Relaxed structures: FeIr4Co3

In FeIr4Co3, one Ir atom in 16 was replaced by Ni or Ru. All runs used one cell of 32 atoms, in which the atoms and the lattice relaxed.

FeIr4Co3 (C2/m), spin-polarized, relaxed in r2SCAN:
{"group": "C2/m", "cell": {"a": 5.351, "b": 5.353, "c": 7.75, "beta": 110.18}, "sites": [["Co", "2b", 0, 0.5, 0], ["Co", "4i", 0.25, 0, 0.5], ["Fe", "2a", 0, 0, 0], ["Ir", "8j", 0.1232, 0.25, 0.7463]]}

FeIr4Co3 (started in C2/m), spin-polarized, relaxed in PBEsol (doubtful: it relaxed to a cell whose proportions differ from the given one's by over 8%):
{"group": "I4/mmm", "cell": {"a": 3.709, "c": 14.188}, "sites": [["Co", "2b", 0, 0, 0.5], ["Co", "4e", 0, 0, 0.2505], ["Fe", "2a", 0, 0, 0], ["Ir", "8g", 0, 0.5, 0.1252]]}

Ni substituting for Ir in FeIr4Co3 (C2/m), 1 in 16, spin-polarized, relaxed in r2SCAN (doubtful):
32
Lattice="0.0013 -7.5382 0.0049 7.5927 -0.0013 -0.0003 1.8976 1.8795 7.1496" pbc="T T T"
Fe 0.017 -7.474 0.019
Co 1.891 -5.671 0.02
Co 5.705 -5.633 0.027
Fe 3.811 -3.845 0.012
Fe 7.58 -3.837 0.028
Ir 3.796 -1.877 1.747
Ni 7.593 -5.662 1.827
Ir 1.877 -3.807 1.802
Ir 5.717 -3.805 1.844
Ir 7.594 -1.877 1.803
Ir 1.875 0.033 1.819
Ir 5.716 0.031 1.784
Ir 3.798 -5.664 1.911
Co 1.825 -5.657 3.55
Co 1.928 -1.888 3.539
Co 5.665 -1.854 3.542
Co 5.769 -5.696 3.553
Co 7.609 -3.825 3.56
Co 3.779 -3.714 3.583
Co 3.811 -0.049 3.604
Co 7.579 0.038 3.588
Ir 3.796 -5.649 5.295
Ir 1.897 -3.767 5.315
Ir 5.697 -3.767 5.273
Ir 7.595 -1.901 5.321
Ir 7.596 -5.65 5.376
Ir 3.795 -1.893 5.382
Ir 1.896 -0.009 5.356
Ir 5.696 -0.01 5.396
Co 3.78 0.006 7.148
Co 7.61 -0.024 7.149
Fe 5.677 -5.581 7.151

Ni substituting for Ir in FeIr4Co3 (C2/m), 1 in 16, spin-polarized, relaxed in PBEsol (doubtful: it relaxed to a cell whose proportions differ from the given one's by over 8%):
32
Lattice="-0.0002 -7.3899 -0.0001 7.3861 0.0002 0.0001 1.8466 1.8477 7.0967" pbc="T T T"
Fe 0.004 -7.375 0.013
Co 1.833 -5.545 0.015
Co 5.552 -5.538 0.011
Fe 3.694 -3.693 0
Fe 7.386 -3.71 0.017
Ir 3.693 -5.543 1.778
Ni 7.385 -5.543 1.776
Ir 1.828 -3.714 1.78
Ir 5.558 -3.713 1.78
Ir 3.693 -1.847 1.778
Ir 7.386 -1.847 1.78
Ir 1.828 0.019 1.78
Ir 5.558 0.019 1.775
Co 1.835 -5.543 3.535
Co 5.554 -5.542 3.529
Co 7.383 -3.702 3.549
Co 1.849 -1.845 3.545
Co 5.538 -1.849 3.54
Co 7.387 0.01 3.545
Co 3.697 -3.691 3.558
Co 3.692 -0.003 3.554
Ir 3.692 -5.542 5.302
Ir 7.387 -5.541 5.314
Ir 1.846 -3.696 5.322
Ir 5.54 -3.696 5.325
Ir 3.692 -1.848 5.321
Ir 7.387 -1.848 5.307
Ir 1.846 0.001 5.321
Ir 5.54 0.001 5.318
Co 3.692 0.004 7.096
Co 7.386 -0.005 7.092
Fe 5.534 1.845 7.094

Ru substituting for Ir in FeIr4Co3 (C2/m), 1 in 16, spin-polarized, relaxed in r2SCAN (doubtful):
32
Lattice="0.0017 -7.556 0.0012 7.5511 -0.0017 -0.0009 1.8864 1.8874 7.2304" pbc="T T T"
Co 1.885 -5.667 0.002
Co 5.67 -5.671 0.002
Fe 3.748 -3.75 0.001
Co 1.888 -1.891 0.001
Fe 3.747 -0.03 0.003
Ir 3.772 -5.663 1.817
Ru 7.554 -5.663 1.827
Ir 5.676 -3.782 1.815
Ir 5.678 0.001 1.818
Ir 1.877 -3.785 1.851
Ir 3.77 -1.895 1.86
Ir 7.554 -1.894 1.85
Ir 1.872 0.005 1.866
Co 1.891 -5.657 3.606
Co 5.669 -5.666 3.595
Co 3.777 -3.789 3.63
Co 7.55 -3.787 3.628
Co 1.877 -1.903 3.623
Co 5.672 -1.894 3.596
Co 3.784 0.01 3.603
Co 7.542 0.005 3.627
Ir 3.781 -5.674 5.386
Ir 7.547 -5.673 5.402
Ir 1.894 -3.783 5.427
Ir 5.657 -3.782 5.416
Ir 3.782 -1.886 5.366
Ir 7.544 -1.888 5.41
Ir 1.893 0.003 5.368
Ir 5.658 0 5.379
Fe 1.916 -1.86 7.229
Co 7.55 0 7.228
Fe 1.914 1.855 7.228

Ru substituting for Ir in FeIr4Co3 (C2/m), 1 in 16, spin-polarized, relaxed in PBEsol (doubtful: it relaxed to a cell whose proportions differ from the given one's by over 8%):
32
Lattice="0.0002 -7.4119 0.0003 7.4123 -0.0002 -0.0003 1.8527 1.8526 7.0929" pbc="T T T"
Fe 7.413 -7.406 0.004
Co 1.849 -5.557 0.003
Co 5.564 -5.559 0.002
Fe 0.001 -3.712 0.005
Fe 3.706 -3.706 0
Co 1.853 -1.855 0.001
Co 5.559 -1.853 0
Ir 3.706 -5.559 1.774
Ru 7.412 -5.559 1.778
Ir 1.844 -3.714 1.779
Ir 5.568 -3.714 1.775
Ir 3.706 -1.853 1.775
Ir 7.412 -1.853 1.775
Ir 1.844 0.008 1.775
Ir 5.568 0.008 1.773
Co 1.849 -5.56 3.536
Co 5.563 -5.56 3.535
Co 7.412 -3.712 3.548
Co 1.852 -1.853 3.54
Co 5.56 -1.853 3.539
Co 7.412 0.006 3.547
Co 3.706 -3.707 3.553
Co 3.707 0.001 3.552
Ir 3.706 -5.559 5.324
Ir 7.413 -5.559 5.314
Ir 1.853 -3.706 5.322
Ir 5.559 -3.706 5.313
Ir 3.706 -1.854 5.317
Ir 7.413 -1.854 5.323
Ir 1.853 0 5.315
Ir 5.559 0 5.318
Fe 5.559 1.853 7.092
